Orthorhombic BaZrGe2O7 from first principles

This crystal was built from BaHfGe2O7 (Imma; itself made from La2Sn2O7 by substitution) by replacing Hf by Zr.

Method
The geometry is from PBEsol (Quantum ESPRESSO, 60 Ry cutoff) under symmetry constraints. Single-point runs followed with the hybrid PBE0 (VASP). Values from the machine-learned potential SevenNet-l3i5+D3(BJ) follow a separate relaxation.

Computing times, on virtual CPUs of a shared server
Method | k-points | One run
PBEsol (Quantum ESPRESSO) | 4×4×4 | 4.2 min on 8 CPUs
PBE0 (VASP) | 2×2×2 | not given
SevenNet-l3i5+D3(BJ) | n/a | 1.3 s on 1 CPU
One run is the wall time to compute the 22-atom cell from scratch, at fixed geometry with those k-points, plus any analysis of its bands, orbitals and charges, which differs between methods.

A machine-learned potential finds that this structure, once disturbed, distorts and gains at least 35 meV per atom.

Properties
Property | Method and value
Band gap (eV) | PBEsol gives 2.23, PBE0 gives 4.73
Formation energy (eV/atom) | PBEsol gives −2.350, SevenNet-l3i5+D3(BJ) gives −2.301
Volume per atom (Å³) | PBEsol gives 11.71, SevenNet-l3i5+D3(BJ) gives 11.97

In PBEsol the gap is direct; the valence edge is mainly O p; the conduction edge is mainly Ge s and O s.

Stability
At 0 K, SevenNet-l3i5+D3(BJ) finds it unstable, with imaginary vibration at the zone centre (down to 148i cm⁻¹).

Structure
{"space_group": "Imma (No. 74)", "abc_angstrom": [6.835, 7.228, 10.43], "angles": [90, 90, 90], "sites": [["O", "4e", 0, 0.25, 0.5787], ["O", "4e", 0, 0.25, 0.315], ["O", "4e", 0, 0.75, 0.0598], ["O", "16j", 0.2191, 0.0576, 0.1156], ["Ge", "4a", 0, 0, 0], ["Ge", "4c", 0.25, 0.25, 0.25], ["Ba", "4d", 0.25, 0.25, 0.75], ["Zr", "4b", 0, 0, 0.5]]}